Relaxed structures: Ba4Mg3Zn

Biaxial strain was applied to Ba4Mg3Zn in the (001) plane. Positive strain is tensile. Indices refer to the conventional cell of the ordered crystal (P4/mmm). The atoms and the rest of the lattice relaxed, so that the only stress is the imposed one.

Ba4Mg3Zn (P4/mmm), relaxed in PBEsol (VASP):
{"group": "P4/mmm", "cell": {"a": 4.138, "c": 17.324}, "sites": [["Ba", "2g", 0, 0, 0.1284], ["Ba", "2g", 0, 0, 0.3902], ["Mg", "1c", 0.5, 0.5, 0], ["Mg", "2h", 0.5, 0.5, 0.2574], ["Zn", "1d", 0.5, 0.5, 0.5]]}

Ba4Mg3Zn (P4/mmm), relaxed in LDA (our DFT code):
{"group": "P4/mmm", "cell": {"a": 4.069, "c": 17.075}, "sites": [["Ba", "2g", 0, 0, 0.1287], ["Ba", "2g", 0, 0, 0.3911], ["Mg", "1c", 0.5, 0.5, 0], ["Mg", "2h", 0.5, 0.5, 0.258], ["Zn", "1d", 0.5, 0.5, 0.5]]}

Ba4Mg3Zn (P4/mmm), relaxed in r2SCAN+SOC (our DFT code):
{"group": "P4/mmm", "cell": {"a": 4.251, "c": 17.561}, "sites": [["Ba", "2g", 0, 0, 0.1282], ["Ba", "2g", 0, 0, 0.3894], ["Mg", "1c", 0.5, 0.5, 0], ["Mg", "2h", 0.5, 0.5, 0.2568], ["Zn", "1d", 0.5, 0.5, 0.5]]}

Ba4Mg3Zn (P4/mmm), relaxed in HSE06 (our DFT code):
{"group": "P4/mmm", "cell": {"a": 4.353, "c": 17.01}, "sites": [["Ba", "2g", 0, 0, 0.1269], ["Ba", "2g", 0, 0, 0.3855], ["Mg", "1c", 0.5, 0.5, 0], ["Mg", "2h", 0.5, 0.5, 0.2547], ["Zn", "1d", 0.5, 0.5, 0.5]]}

Ba4Mg3Zn (P4/mmm), -1.2% biaxial strain in the (001) plane, relaxed in r2SCAN (our DFT code):
{"group": "P4/mmm", "cell": {"a": 4.199, "c": 17.815}, "sites": [["Ba", "2g", 0, 0, 0.1285], ["Ba", "2g", 0, 0, 0.3903], ["Mg", "1c", 0.5, 0.5, 0], ["Mg", "2h", 0.5, 0.5, 0.2573], ["Zn", "1d", 0.5, 0.5, 0.5]]}

Ba4Mg3Zn (P4/mmm), -1.2% biaxial strain in the (001) plane, relaxed in PBEsol (VASP):
{"group": "P4/mmm", "cell": {"a": 4.088, "c": 17.548}, "sites": [["Ba", "2g", 0, 0, 0.1288], ["Ba", "2g", 0, 0, 0.3909], ["Mg", "1c", 0.5, 0.5, 0], ["Mg", "2h", 0.5, 0.5, 0.258], ["Zn", "1d", 0.5, 0.5, 0.5]]}

Ba4Mg3Zn (P4/mmm), -1.2% biaxial strain in the (001) plane, relaxed in LDA (our DFT code):
{"group": "P4/mmm", "cell": {"a": 4.021, "c": 17.301}, "sites": [["Ba", "2g", 0, 0, 0.129], ["Ba", "2g", 0, 0, 0.3917], ["Mg", "1c", 0.5, 0.5, 0], ["Mg", "2h", 0.5, 0.5, 0.2585], ["Zn", "1d", 0.5, 0.5, 0.5]]}

Ba4Mg3Zn (P4/mmm), -1.2% biaxial strain in the (001) plane, relaxed in r2SCAN+SOC (our DFT code):
{"group": "P4/mmm", "cell": {"a": 4.2, "c": 17.803}, "sites": [["Ba", "2g", 0, 0, 0.1285], ["Ba", "2g", 0, 0, 0.3902], ["Mg", "1c", 0.5, 0.5, 0], ["Mg", "2h", 0.5, 0.5, 0.2574], ["Zn", "1d", 0.5, 0.5, 0.5]]}

Ba4Mg3Zn (P4/mmm), -1.2% biaxial strain in the (001) plane, relaxed in HSE06 (our DFT code):
{"group": "P4/mmm", "cell": {"a": 4.301, "c": 17.239}, "sites": [["Ba", "2g", 0, 0, 0.1273], ["Ba", "2g", 0, 0, 0.3864], ["Mg", "1c", 0.5, 0.5, 0], ["Mg", "2h", 0.5, 0.5, 0.2554], ["Zn", "1d", 0.5, 0.5, 0.5]]}

Ba4Mg3Zn (P4/mmm), +1.2% biaxial strain in the (001) plane, relaxed in r2SCAN (our DFT code):
{"group": "P4/mmm", "cell": {"a": 4.301, "c": 17.33}, "sites": [["Ba", "2g", 0, 0, 0.1279], ["Ba", "2g", 0, 0, 0.3885], ["Mg", "1c", 0.5, 0.5, 0], ["Mg", "2h", 0.5, 0.5, 0.2563], ["Zn", "1d", 0.5, 0.5, 0.5]]}

Ba4Mg3Zn (P4/mmm), +1.2% biaxial strain in the (001) plane, relaxed in PBEsol (VASP):
{"group": "P4/mmm", "cell": {"a": 4.188, "c": 17.093}, "sites": [["Ba", "2g", 0, 0, 0.1281], ["Ba", "2g", 0, 0, 0.3894], ["Mg", "1c", 0.5, 0.5, 0], ["Mg", "2h", 0.5, 0.5, 0.2568], ["Zn", "1d", 0.5, 0.5, 0.5]]}

Ba4Mg3Zn (P4/mmm), +1.2% biaxial strain in the (001) plane, relaxed in LDA (our DFT code):
{"group": "P4/mmm", "cell": {"a": 4.119, "c": 16.831}, "sites": [["Ba", "2g", 0, 0, 0.1284], ["Ba", "2g", 0, 0, 0.3904], ["Mg", "1c", 0.5, 0.5, 0], ["Mg", "2h", 0.5, 0.5, 0.2575], ["Zn", "1d", 0.5, 0.5, 0.5]]}

Ba4Mg3Zn (P4/mmm), +1.2% biaxial strain in the (001) plane, relaxed in r2SCAN+SOC (our DFT code):
{"group": "P4/mmm", "cell": {"a": 4.302, "c": 17.319}, "sites": [["Ba", "2g", 0, 0, 0.128], ["Ba", "2g", 0, 0, 0.3885], ["Mg", "1c", 0.5, 0.5, 0], ["Mg", "2h", 0.5, 0.5, 0.2563], ["Zn", "1d", 0.5, 0.5, 0.5]]}

Ba4Mg3Zn (P4/mmm), +1.2% biaxial strain in the (001) plane, relaxed in HSE06 (our DFT code):
{"group": "P4/mmm", "cell": {"a": 4.405, "c": 16.87}, "sites": [["Ba", "2g", 0, 0, 0.1267], ["Ba", "2g", 0, 0, 0.3847], ["Mg", "1c", 0.5, 0.5, 0], ["Mg", "2h", 0.5, 0.5, 0.2541], ["Zn", "1d", 0.5, 0.5, 0.5]]}

Ba4Mg3Zn (P4/mmm), +2.4% biaxial strain in the (001) plane, relaxed in r2SCAN (our DFT code):
{"group": "P4/mmm", "cell": {"a": 4.352, "c": 17.097}, "sites": [["Ba", "2g", 0, 0, 0.1279], ["Ba", "2g", 0, 0, 0.3876], ["Mg", "1c", 0.5, 0.5, 0], ["Mg", "2h", 0.5, 0.5, 0.2559], ["Zn", "1d", 0.5, 0.5, 0.5]]}

Ba4Mg3Zn (P4/mmm), +2.4% biaxial strain in the (001) plane, relaxed in PBEsol (VASP):
{"group": "P4/mmm", "cell": {"a": 4.237, "c": 16.848}, "sites": [["Ba", "2g", 0, 0, 0.1279], ["Ba", "2g", 0, 0, 0.3885], ["Mg", "1c", 0.5, 0.5, 0], ["Mg", "2h", 0.5, 0.5, 0.2564], ["Zn", "1d", 0.5, 0.5, 0.5]]}

Ba4Mg3Zn (P4/mmm), +2.4% biaxial strain in the (001) plane, relaxed in LDA (our DFT code):
{"group": "P4/mmm", "cell": {"a": 4.167, "c": 16.58}, "sites": [["Ba", "2g", 0, 0, 0.1282], ["Ba", "2g", 0, 0, 0.3896], ["Mg", "1c", 0.5, 0.5, 0], ["Mg", "2h", 0.5, 0.5, 0.2571], ["Zn", "1d", 0.5, 0.5, 0.5]]}

Ba4Mg3Zn (P4/mmm), +2.4% biaxial strain in the (001) plane, relaxed in r2SCAN+SOC (our DFT code):
{"group": "P4/mmm", "cell": {"a": 4.353, "c": 17.09}, "sites": [["Ba", "2g", 0, 0, 0.1279], ["Ba", "2g", 0, 0, 0.3876], ["Mg", "1c", 0.5, 0.5, 0], ["Mg", "2h", 0.5, 0.5, 0.2559], ["Zn", "1d", 0.5, 0.5, 0.5]]}

Ba4Mg3Zn (P4/mmm), +2.4% biaxial strain in the (001) plane, relaxed in HSE06 (our DFT code):
{"group": "P4/mmm", "cell": {"a": 4.458, "c": 16.763}, "sites": [["Ba", "2g", 0, 0, 0.1266], ["Ba", "2g", 0, 0, 0.384], ["Mg", "1c", 0.5, 0.5, 0], ["Mg", "2h", 0.5, 0.5, 0.2536], ["Zn", "1d", 0.5, 0.5, 0.5]]}

Ba4Mg3Zn (P4/mmm), +2.4% biaxial strain in the (001) plane, other dimensions held, relaxed in r2SCAN (our DFT code):
{"group": "P4/mmm", "cell": {"a": 4.352, "c": 17.575}, "sites": [["Ba", "2g", 0, 0, 0.128], ["Ba", "2g", 0, 0, 0.3884], ["Mg", "1c", 0.5, 0.5, 0], ["Mg", "2h", 0.5, 0.5, 0.2561], ["Zn", "1d", 0.5, 0.5, 0.5]]}

Ba4Mg3Zn (P4/mmm), +2.4% biaxial strain in the (001) plane, other dimensions held, relaxed in PBEsol (VASP):
{"group": "P4/mmm", "cell": {"a": 4.237, "c": 17.322}, "sites": [["Ba", "2g", 0, 0, 0.1282], ["Ba", "2g", 0, 0, 0.3893], ["Mg", "1c", 0.5, 0.5, 0], ["Mg", "2h", 0.5, 0.5, 0.2567], ["Zn", "1d", 0.5, 0.5, 0.5]]}

Ba4Mg3Zn (P4/mmm), +2.4% biaxial strain in the (001) plane, other dimensions held, relaxed in LDA (our DFT code):
{"group": "P4/mmm", "cell": {"a": 4.167, "c": 17.066}, "sites": [["Ba", "2g", 0, 0, 0.1284], ["Ba", "2g", 0, 0, 0.3904], ["Mg", "1c", 0.5, 0.5, 0], ["Mg", "2h", 0.5, 0.5, 0.2574], ["Zn", "1d", 0.5, 0.5, 0.5]]}

Ba4Mg3Zn (P4/mmm), +2.4% biaxial strain in the (001) plane, other dimensions held, relaxed in r2SCAN+SOC (our DFT code):
{"group": "P4/mmm", "cell": {"a": 4.353, "c": 17.562}, "sites": [["Ba", "2g", 0, 0, 0.1281], ["Ba", "2g", 0, 0, 0.3884], ["Mg", "1c", 0.5, 0.5, 0], ["Mg", "2h", 0.5, 0.5, 0.2562], ["Zn", "1d", 0.5, 0.5, 0.5]]}

Ba4Mg3Zn (P4/mmm), +2.4% biaxial strain in the (001) plane, other dimensions held, relaxed in HSE06 (our DFT code):
{"group": "P4/mmm", "cell": {"a": 4.458, "c": 17.018}, "sites": [["Ba", "2g", 0, 0, 0.1266], ["Ba", "2g", 0, 0, 0.3844], ["Mg", "1c", 0.5, 0.5, 0], ["Mg", "2h", 0.5, 0.5, 0.2538], ["Zn", "1d", 0.5, 0.5, 0.5]]}
